Relaxed structures: Sc4TiVNi6

Hydrostatic pressure was applied to Sc4TiVNi6. The atoms and the lattice relaxed at each pressure.

Sc4TiVNi6 (C2/m), relaxed in BEEF-vdW (VASP):
{"group": "C2/m", "cell": {"a": 8.595, "b": 6.195, "c": 7.163, "beta": 107.48}, "sites": [["Ni", "4e", 0.25, 0.25, 0], ["Ni", "8j", 0.0691, 0.24, 0.2762], ["Sc", "4i", 0.1636, 0.5, 0.6649], ["Sc", "4i", 0.1679, 0, 0.6611], ["Ti", "2b", 0, 0.5, 0], ["V", "2a", 0, 0, 0]]}

Sc4TiVNi6 (C2/m), relaxed in HSE06 (our DFT code):
{"group": "C2/m", "cell": {"a": 8.366, "b": 6.136, "c": 7.257, "beta": 106.8}, "sites": [["Ni", "4e", 0.25, 0.25, 0], ["Ni", "8j", 0.0655, 0.2371, 0.2614], ["Sc", "4i", 0.1622, 0.5, 0.6661], ["Sc", "4i", 0.1693, 0, 0.6591], ["Ti", "2b", 0, 0.5, 0], ["V", "2a", 0, 0, 0]]}

Sc4TiVNi6 (C2/m), relaxed in HISS (our DFT code):
{"group": "C2/m", "cell": {"a": 8.346, "b": 6.11, "c": 7.252, "beta": 106.74}, "sites": [["Ni", "4e", 0.25, 0.25, 0], ["Ni", "8j", 0.0652, 0.2392, 0.2603], ["Sc", "4i", 0.1626, 0.5, 0.6658], ["Sc", "4i", 0.1689, 0, 0.66], ["Ti", "2b", 0, 0.5, 0], ["V", "2a", 0, 0, 0]]}

Sc4TiVNi6 (C2/m), relaxed in vdW-DF-C09 (SIESTA):
{"group": "C2/m", "cell": {"a": 8.407, "b": 6.063, "c": 7.083, "beta": 107.27}, "sites": [["Ni", "4e", 0.25, 0.25, 0], ["Ni", "8j", 0.0683, 0.2387, 0.2727], ["Sc", "4i", 0.1621, 0.5, 0.6624], ["Sc", "4i", 0.1678, 0, 0.658], ["Ti", "2b", 0, 0.5, 0], ["V", "2a", 0, 0, 0]]}

Sc4TiVNi6 (C2/m), at 5 GPa, relaxed in r2SCAN (our DFT code):
{"group": "C2/m", "cell": {"a": 8.345, "b": 6.043, "c": 7.085, "beta": 107.15}, "sites": [["Ni", "4e", 0.25, 0.25, 0], ["Ni", "8j", 0.0675, 0.2376, 0.2697], ["Sc", "4i", 0.1613, 0.5, 0.6613], ["Sc", "4i", 0.168, 0, 0.6559], ["Ti", "2b", 0, 0.5, 0], ["V", "2a", 0, 0, 0]]}

Sc4TiVNi6 (C2/m), at 5 GPa, relaxed in PBEsol (our DFT code):
{"group": "C2/m", "cell": {"a": 8.317, "b": 6.017, "c": 7.003, "beta": 107.3}, "sites": [["Ni", "4e", 0.25, 0.25, 0], ["Ni", "8j", 0.0686, 0.2386, 0.2736], ["Sc", "4i", 0.1618, 0.5, 0.6614], ["Sc", "4i", 0.1677, 0, 0.6569], ["Ti", "2b", 0, 0.5, 0], ["V", "2a", 0, 0, 0]]}

Sc4TiVNi6 (C2/m), at 5 GPa, relaxed in BEEF-vdW (VASP):
{"group": "C2/m", "cell": {"a": 8.521, "b": 6.106, "c": 7.042, "beta": 107.62}, "sites": [["Ni", "4e", 0.25, 0.25, 0], ["Ni", "8j", 0.0706, 0.2413, 0.2808], ["Sc", "4i", 0.1632, 0.5, 0.6623], ["Sc", "4i", 0.1671, 0, 0.6598], ["Ti", "2b", 0, 0.5, 0], ["V", "2a", 0, 0, 0]]}

Sc4TiVNi6 (C2/m), at 5 GPa, relaxed in r2SCAN+rVV10 (our DFT code):
{"group": "C2/m", "cell": {"a": 8.33, "b": 6.022, "c": 7.06, "beta": 107.18}, "sites": [["Ni", "4e", 0.25, 0.25, 0], ["Ni", "8j", 0.0678, 0.238, 0.2706], ["Sc", "4i", 0.1613, 0.5, 0.6606], ["Sc", "4i", 0.1678, 0, 0.6557], ["Ti", "2b", 0, 0.5, 0], ["V", "2a", 0, 0, 0]]}

Sc4TiVNi6 (C2/m), at 5 GPa, relaxed in HISS (our DFT code):
{"group": "C2/m", "cell": {"a": 8.28, "b": 6.025, "c": 7.144, "beta": 106.87}, "sites": [["Ni", "4e", 0.25, 0.25, 0], ["Ni", "8j", 0.0661, 0.24, 0.2644], ["Sc", "4i", 0.1621, 0.5, 0.6627], ["Sc", "4i", 0.1681, 0, 0.6576], ["Ti", "2b", 0, 0.5, 0], ["V", "2a", 0, 0, 0]]}

Sc4TiVNi6 (C2/m), at 10 GPa, relaxed in r2SCAN (our DFT code):
{"group": "C2/m", "cell": {"a": 8.28, "b": 5.974, "c": 6.996, "beta": 107.23}, "sites": [["Ni", "4e", 0.25, 0.25, 0], ["Ni", "8j", 0.0684, 0.2388, 0.2726], ["Sc", "4i", 0.161, 0.5, 0.6589], ["Sc", "4i", 0.1672, 0, 0.6547], ["Ti", "2b", 0, 0.5, 0], ["V", "2a", 0, 0, 0]]}

Sc4TiVNi6 (C2/m), at 10 GPa, relaxed in PBEsol (our DFT code):
{"group": "C2/m", "cell": {"a": 8.256, "b": 5.948, "c": 6.916, "beta": 107.38}, "sites": [["Ni", "4e", 0.25, 0.25, 0], ["Ni", "8j", 0.0693, 0.2397, 0.2766], ["Sc", "4i", 0.1616, 0.5, 0.6594], ["Sc", "4i", 0.1671, 0, 0.6559], ["Ti", "2b", 0, 0.5, 0], ["V", "2a", 0, 0, 0]]}

Sc4TiVNi6 (C2/m), at 10 GPa, relaxed in BEEF-vdW (VASP):
{"group": "C2/m", "cell": {"a": 8.451, "b": 6.032, "c": 6.947, "beta": 107.7}, "sites": [["Ni", "4e", 0.25, 0.25, 0], ["Ni", "8j", 0.0714, 0.2423, 0.284], ["Sc", "4i", 0.1631, 0.5, 0.6607], ["Sc", "4i", 0.1665, 0, 0.6589], ["Ti", "2b", 0, 0.5, 0], ["V", "2a", 0, 0, 0]]}

Sc4TiVNi6 (C2/m), at 10 GPa, relaxed in r2SCAN+rVV10 (our DFT code):
{"group": "C2/m", "cell": {"a": 8.265, "b": 5.954, "c": 6.974, "beta": 107.24}, "sites": [["Ni", "4e", 0.25, 0.25, 0], ["Ni", "8j", 0.0686, 0.2392, 0.2733], ["Sc", "4i", 0.161, 0.5, 0.6584], ["Sc", "4i", 0.1671, 0, 0.6545], ["Ti", "2b", 0, 0.5, 0], ["V", "2a", 0, 0, 0]]}

Sc4TiVNi6 (C2/m), at 10 GPa, relaxed in HISS (our DFT code):
{"group": "C2/m", "cell": {"a": 8.207, "b": 5.957, "c": 7.059, "beta": 106.9}, "sites": [["Ni", "4e", 0.25, 0.25, 0], ["Ni", "8j", 0.0669, 0.2407, 0.2667], ["Sc", "4i", 0.1616, 0.5, 0.6603], ["Sc", "4i", 0.1673, 0, 0.6557], ["Ti", "2b", 0, 0.5, 0], ["V", "2a", 0, 0, 0]]}

Sc4TiVNi6 (C2/m), at 15 GPa, relaxed in r2SCAN (our DFT code):
{"group": "C2/m", "cell": {"a": 8.219, "b": 5.913, "c": 6.922, "beta": 107.27}, "sites": [["Ni", "4e", 0.25, 0.25, 0], ["Ni", "8j", 0.0691, 0.2397, 0.2748], ["Sc", "4i", 0.1608, 0.5, 0.6571], ["Sc", "4i", 0.1666, 0, 0.6537], ["Ti", "2b", 0, 0.5, 0], ["V", "2a", 0, 0, 0]]}

Sc4TiVNi6 (C2/m), at 15 GPa, relaxed in PBEsol (our DFT code):
{"group": "C2/m", "cell": {"a": 8.197, "b": 5.89, "c": 6.844, "beta": 107.43}, "sites": [["Ni", "4e", 0.25, 0.25, 0], ["Ni", "8j", 0.0699, 0.2406, 0.2788], ["Sc", "4i", 0.1614, 0.5, 0.6577], ["Sc", "4i", 0.1666, 0, 0.655], ["Ti", "2b", 0, 0.5, 0], ["V", "2a", 0, 0, 0]]}

Sc4TiVNi6 (C2/m), at 15 GPa, relaxed in BEEF-vdW (VASP):
{"group": "C2/m", "cell": {"a": 8.391, "b": 5.967, "c": 6.866, "beta": 107.77}, "sites": [["Ni", "4e", 0.25, 0.25, 0], ["Ni", "8j", 0.0724, 0.2431, 0.287], ["Sc", "4i", 0.1629, 0.5, 0.6596], ["Sc", "4i", 0.166, 0, 0.6585], ["Ti", "2b", 0, 0.5, 0], ["V", "2a", 0, 0, 0]]}

Sc4TiVNi6 (C2/m), at 15 GPa, relaxed in r2SCAN+rVV10 (our DFT code):
{"group": "C2/m", "cell": {"a": 8.203, "b": 5.894, "c": 6.903, "beta": 107.29}, "sites": [["Ni", "4e", 0.25, 0.25, 0], ["Ni", "8j", 0.0692, 0.2401, 0.2754], ["Sc", "4i", 0.1608, 0.5, 0.6567], ["Sc", "4i", 0.1665, 0, 0.6535], ["Ti", "2b", 0, 0.5, 0], ["V", "2a", 0, 0, 0]]}

Sc4TiVNi6 (C2/m), at 15 GPa, relaxed in HSE06 (our DFT code):
{"group": "C2/m", "cell": {"a": 8.171, "b": 5.92, "c": 6.969, "beta": 107.02}, "sites": [["Ni", "4e", 0.25, 0.25, 0], ["Ni", "8j", 0.0674, 0.2401, 0.2708], ["Sc", "4i", 0.1614, 0.5, 0.6587], ["Sc", "4i", 0.1674, 0, 0.6543], ["Ti", "2b", 0, 0.5, 0], ["V", "2a", 0, 0, 0]]}

Sc4TiVNi6 (C2/m), at 15 GPa, relaxed in HISS (our DFT code):
{"group": "C2/m", "cell": {"a": 8.145, "b": 5.896, "c": 6.987, "beta": 106.91}, "sites": [["Ni", "4e", 0.25, 0.25, 0], ["Ni", "8j", 0.0675, 0.2413, 0.2688], ["Sc", "4i", 0.1612, 0.5, 0.6584], ["Sc", "4i", 0.1667, 0, 0.6543], ["Ti", "2b", 0, 0.5, 0], ["V", "2a", 0, 0, 0]]}

Sc4TiVNi6 (C2/m), at 15 GPa, relaxed in vdW-DF-C09 (SIESTA):
{"group": "C2/m", "cell": {"a": 8.213, "b": 5.882, "c": 6.821, "beta": 107.53}, "sites": [["Ni", "4e", 0.25, 0.25, 0], ["Ni", "8j", 0.0707, 0.2402, 0.2818], ["Sc", "4i", 0.1611, 0.5, 0.6575], ["Sc", "4i", 0.1669, 0, 0.655], ["Ti", "2b", 0, 0.5, 0], ["V", "2a", 0, 0, 0]]}
